Relaxed structures: CdHg2SeTe2

One point defect at a time was put into CdHg2SeTe2: Hg vacancy (next to 1 Se and 3 Te); Hg interstitial; Te interstitial. The perfect cell has 24 atoms. Its lattice was held, and the atoms relaxed.

A neutral Hg vacancy (next to 1 Se and 3 Te) in CdHg2SeTe2 (P3m1), 24-atom cell, spin-polarized, relaxed in PBEsol (VASP):
{"group": "P3m1", "cell": {"a": 9.039, "c": 11.057}, "sites": [["Cd", "1b", "1/3", "2/3", 0.8331], ["Cd", "3d", 0.3329, 0.1664, 0.8212], ["Hg", "1c", "2/3", "1/3", 0.1794], ["Hg", "3d", 0.158, 0.3161, 0.1843], ["Hg", "3d", 0.5089, 0.0178, 0.4958], ["Se", "1a", 0, 0, 0.2747], ["Se", "3d", 0.001, 0.5005, 0.2504], ["Te", "1b", "1/3", "2/3", 0.5772], ["Te", "1c", "2/3", "1/3", 0.9167], ["Te", "3d", 0.1651, 0.3303, 0.9238], ["Te", "3d", 0.2993, 0.1496, 0.5679]]}

A neutral Hg interstitial in CdHg2SeTe2 (P3m1), 24-atom cell, relaxed in PBEsol (VASP):
{"group": "P3m1", "cell": {"a": 9.039, "c": 11.057}, "sites": [["Cd", "1a", 0, 0, 0.832], ["Cd", "3d", 0.0165, 0.5083, 0.8281], ["Hg", "1a", 0, 0, 0.0991], ["Hg", "1b", "1/3", "2/3", 0.2092], ["Hg", "1c", "2/3", "1/3", 0.516], ["Hg", "3d", 0.1639, 0.3278, 0.4828], ["Hg", "3d", 0.3573, 0.1787, 0.1715], ["Se", "1c", "2/3", "1/3", 0.2637], ["Se", "3d", 0.1681, 0.3362, 0.2457], ["Te", "1a", 0, 0, 0.58], ["Te", "1b", "1/3", "2/3", 0.9381], ["Te", "3d", 0.0086, 0.5043, 0.5765], ["Te", "3d", 0.3443, 0.1722, 0.9115]]}

A neutral Te interstitial in CdHg2SeTe2 (P3m1), 24-atom cell, relaxed in PBEsol (VASP):
25
Lattice="4.5194 -7.8278 0 -9.0388 0 0 0 0 -11.0569" pbc="T T T"
Te -4.521 -5.44 -10.534
Te 0.008 -5.434 -10.349
Te -6.728 -1.439 -10.212
Cd -4.538 -2.936 -9.367
Cd -2.322 -6.595 -9.296
Cd 2.341 -6.495 -9.151
Te -2.124 -1.526 -9.171
Cd 0.334 -3.055 -8.956
Te -2.243 -6.568 -6.52
Te -4.595 -2.879 -6.472
Te 2.153 -6.515 -6.329
Te 0.228 -2.846 -6.19
Hg -0.059 -0.106 -5.899
Hg -4.579 -0.283 -5.597
Hg -2.208 -3.955 -5.473
Hg -6.596 -4.086 -4.908
Se -8.735 -0.308 -3.116
Se -0.516 -7.372 -3.032
Se -2.612 -3.558 -2.851
Hg -3.723 -5.774 -2.483
Se 2.295 -4.099 -2.339
Hg -6.406 -1.538 -2.077
Hg -3.012 -0.388 -1.898
Hg -0.271 -3.929 -1.762
Te -0.805 -1.087 -0.656
